YSc4Hf (Amm2)

The starting structure is a calculated one from the Alexandria database (agm005927894).

Method
The geometry is from PBEsol (our DFT code, 420 eV cutoff) under symmetry constraints. Single-point runs followed with the hybrid HSE06 (our DFT code). Values from the machine-learned potential SevenNet-l3i5 follow a separate relaxation.

Computing times, on virtual CPUs of a shared AMD EPYC server
Method | k-points | One run
PBEsol (our DFT code) | 11×7×11 | 97 s on 1 CPU
r2SCAN (VASP) | 11×7×11 | not given
SCAN+rVV10 (VASP) | 11×7×11 | not given
HSE06 (our DFT code) | 10×7×10 | 62 s on 12 CPUs
SevenNet-l3i5 | n/a | under 1 s on 1 CPU
One run is the wall time to compute the 6-atom cell from scratch, at fixed geometry with those k-points, plus any analysis of its bands, orbitals and charges, which differs between methods.

HSE06 tends to make a metal's bands too wide and its moments too large, so a GGA is often nearer to measurement. The density of states is a broadened average over interpolated bands, and can be 20% or more from the value at the Fermi level itself.

Structure
The crystal is orthorhombic (Amm2). Its primitive cell in extended XYZ format, in Å:
6
Lattice="0 -3.2776 0 -5.132 0 0 0 -1.6388 -8.6472" pbc="T T T"
Sc 0 -3.278 -5.669
Sc 0 -1.639 -2.959
Sc -2.566 -1.639 -1.131
Sc -2.566 -1.639 -6.605
Y 0 -1.639 -8.645
Hf -2.566 -3.278 -3.851

Properties
Formation energy (eV/atom): PBEsol gives 0.029, SevenNet-l3i5 gives 0.042
Volume per atom (Å³): PBEsol gives 24.24, SevenNet-l3i5 gives 25.28
Bulk modulus (GPa): PBEsol gives 60, SevenNet-l3i5 gives 57
Density of states at E_F (states/eV per atom): PBEsol gives 1.62, HSE06 gives 1.14
Shear modulus (GPa): PBEsol gives 35, SevenNet-l3i5 gives 27
Debye temperature from elasticity (K): PBEsol gives 300, SevenNet-l3i5 gives 265
Highest phonon at Γ (cm⁻¹): PBEsol gives 216, SevenNet-l3i5 gives 181

It has no band gap in PBEsol. It has none in HSE06 either.

Stability
At 0 K, PBEsol finds no imaginary vibration at the zone centre. In PBEsol it is unstable against its elements.